Trigonal In2Ga2SSe3 from first principles

The starting structure is that of GaSe (R3m), with 1/2 of the Ga replaced by In and 1/4 of the Se replaced by S in one ordered arrangement.

VASP relaxed the cell in PBE+D3(BJ), with PBE PAW potentials (S, Ga_d, Se, In_d), a 450 eV cutoff, Gaussian smearing of 0.02 eV. That geometry also served for LAK (VASP). A copy was also relaxed with the machine-learned potential PET-OMAD-S+D3(BJ).

Computing times, on virtual CPUs of a shared server
Method | k-points | One run
PBE+D3(BJ) (VASP) | 8×8×8 | 3.1 min on 4 CPUs
LAK (VASP) | 8×8×8 | 18 min on 4 CPUs
PET-OMAD-S+D3(BJ) | n/a | under 1 s on 1 CPU
One run is the wall time to compute the 8-atom cell from scratch, at fixed geometry with those k-points, plus any analysis of its bands, orbitals and charges, which differs between methods.

The formation energy's elemental references include the S8 molecule.

The crystal is trigonal (R3m). Its primitive cell in extended XYZ format, in Å:
8
Lattice="1.9259 -3.3357 0 3.8517 0 0 1.9259 1.1119 16.157" pbc="T T T"
S 3.852 0 10.545
Ga 3.852 -2.224 14.701
Ga 5.778 -1.112 9.57
Se 5.778 -1.112 13.556
Se 3.852 -2.224 2.554
Se 3.852 0 5.561
In 1.926 -1.112 6.944
In 3.852 0 1.164

Property | PBE+D3(BJ) | PET-OMAD-S+D3(BJ) | LAK
Band gap (eV) | 0.39 | n/a | 1.12
Formation energy (eV/atom) | −0.512 | −0.482 | n/a
Volume per atom (Å³) | 25.95 | 24.29 | n/a
Bulk modulus (GPa) | n/a | 38 | n/a
Harmonic-mean electron mass (m_e) | 0.098 | n/a | 0.172
Harmonic-mean hole mass (m_e) | 0.16 | n/a | 0.29

In PBE+D3(BJ) the gap is direct; the valence edge is mainly Se p and S p.

At 0 K, PET-OMAD-S+D3(BJ) finds no imaginary vibration in a supercell of 32 atoms.